Relaxed structures: NbIrCo2

In NbIrCo2, every Ir atom was replaced by Al, Ru or Pt. Each began in the structure of NbIrCo2, and the atoms and the lattice relaxed within its symmetry.

NbIrCo2 (Amm2), relaxed in PBEsol (VASP):
{"group": "Amm2", "cell": {"a": 4.204, "b": 5.312, "c": 9.127}, "sites": [["Co", "2a", 0, 0, 0.4885], ["Co", "2b", 0.5, 0, 0.1661], ["Co", "4d", 0, 0.2372, 0.2433], ["Ir", "4e", 0.5, 0.2416, 0.4047], ["Nb", "2a", 0, 0, 0.9999], ["Nb", "2b", 0.5, 0, 0.6593]]}

NbRuCo2 (Amm2), relaxed in r2SCAN (GPAW):
{"group": "Amm2", "cell": {"a": 4.221, "b": 5.311, "c": 9.129}, "sites": [["Co", "2a", 0, 0, 0.4884], ["Co", "2b", 0.5, 0, 0.1671], ["Co", "4d", 0, 0.2353, 0.2444], ["Nb", "2a", 0, 0, 0.999], ["Nb", "2b", 0.5, 0, 0.6579], ["Ru", "4e", 0.5, 0.2424, 0.4044]]}

NbPtCo2 (Amm2), spin-polarized, relaxed in r2SCAN (GPAW) (doubtful):
{"group": "Amm2", "cell": {"a": 4.351, "b": 5.325, "c": 9.318}, "sites": [["Co", "2a", 0, 0, 0.4898], ["Co", "2b", 0.5, 0, 0.164], ["Co", "4d", 0, 0.2417, 0.241], ["Nb", "2a", 0, 0, 0.0046], ["Nb", "2b", 0.5, 0, 0.6576], ["Pt", "4e", 0.5, 0.2455, 0.406]]}

NbAlCo2 (Amm2), held on the lattice of NbIrCo2, relaxed in PBEsol (VASP):
{"group": "Amm2", "cell": {"a": 4.204, "b": 5.312, "c": 9.127}, "sites": [["Al", "4e", 0.5, 0.2366, 0.3949], ["Co", "2a", 0, 0, 0.4903], ["Co", "2b", 0.5, 0, 0.1516], ["Co", "4d", 0, 0.2465, 0.7543], ["Nb", "2a", 0, 0, 0.0202], ["Nb", "2b", 0.5, 0, 0.6494]]}

NbAlCo2 (Amm2), held on the lattice of NbIrCo2, relaxed in r2SCAN (GPAW):
{"group": "Amm2", "cell": {"a": 4.232, "b": 5.341, "c": 9.17}, "sites": [["Al", "4e", 0.5, 0.2356, 0.3946], ["Co", "2a", 0, 0, 0.491], ["Co", "2b", 0.5, 0, 0.1516], ["Co", "4d", 0, 0.2477, 0.7546], ["Nb", "2a", 0, 0, 0.0195], ["Nb", "2b", 0.5, 0, 0.6494]]}
